Relaxed structures: Si5Ge3

In Si5Ge3, a fraction x of the Ge atoms was replaced by C. Every composition used one cell of 8 atoms with 3 of these sites, and the atoms and the lattice relaxed.

Si5Ge3 (P-43m), relaxed in r2SCAN+rVV10 (VASP):
{"group": "P-43m", "cell": {"a": 5.514}, "sites": [["Ge", "3d", 0, 0, 0.5], ["Si", "1b", 0.5, 0.5, 0.5], ["Si", "4e", 0.2527, 0.2527, 0.7473]]}

Si5Ge2C (P-42m), relaxed in PBEsol (VASP):
{"group": "P-42m", "cell": {"a": 5.204, "c": 5.217}, "sites": [["C", "1b", 0.5, 0.5, 0.5], ["Ge", "2e", 0, 0.5, 0], ["Si", "1c", 0, 0, 0.5], ["Si", "4n", 0.276, 0.276, 0.2809]]}

Si5Ge2C (P-42m), relaxed in r2SCAN+rVV10 (VASP):
{"group": "P-42m", "cell": {"a": 5.209, "c": 5.225}, "sites": [["C", "1b", 0.5, 0.5, 0.5], ["Ge", "2e", 0, 0.5, 0], ["Si", "1c", 0, 0, 0.5], ["Si", "4n", 0.275, 0.275, 0.2801]]}

Si5Ge2C (P-42m), relaxed in LDA (CP2K):
{"group": "P-42m", "cell": {"a": 5.156, "c": 5.167}, "sites": [["C", "1a", 0, 0, 0], ["Ge", "2f", 0, 0.5, 0.5], ["Si", "1d", 0.5, 0.5, 0], ["Si", "4n", 0.2244, 0.2244, 0.22]]}

Si5GeC2 (P-42m), relaxed in PBEsol (VASP):
{"group": "P-42m", "cell": {"a": 4.829, "c": 5.053}, "sites": [["C", "2f", 0, 0.5, 0.5], ["Ge", "1a", 0, 0, 0], ["Si", "1d", 0.5, 0.5, 0], ["Si", "4n", 0.2533, 0.2533, 0.3031]]}

Si5GeC2 (P-42m), relaxed in LDA (CP2K):
{"group": "P-42m", "cell": {"a": 4.792, "c": 5.0}, "sites": [["C", "2e", 0, 0.5, 0], ["Ge", "1b", 0.5, 0.5, 0.5], ["Si", "1c", 0, 0, 0.5], ["Si", "4n", 0.247, 0.247, 0.1988]]}

Si5C3 (P-43m), relaxed in PBEsol (VASP):
{"group": "P-43m", "cell": {"a": 4.64}, "sites": [["C", "3d", 0, 0, 0.5], ["Si", "1b", 0.5, 0.5, 0.5], ["Si", "4e", 0.2287, 0.2287, 0.7713]]}

Si5C3 (P-43m), relaxed in r2SCAN+rVV10 (VASP):
{"group": "P-43m", "cell": {"a": 4.639}, "sites": [["C", "3d", 0, 0, 0.5], ["Si", "1b", 0.5, 0.5, 0.5], ["Si", "4e", 0.2297, 0.2297, 0.7703]]}

Si5C3 (P-43m), relaxed in LDA (CP2K):
{"group": "P-43m", "cell": {"a": 4.597}, "sites": [["C", "3d", 0, 0, 0.5], ["Si", "1b", 0.5, 0.5, 0.5], ["Si", "4e", 0.2292, 0.2292, 0.7708]]}
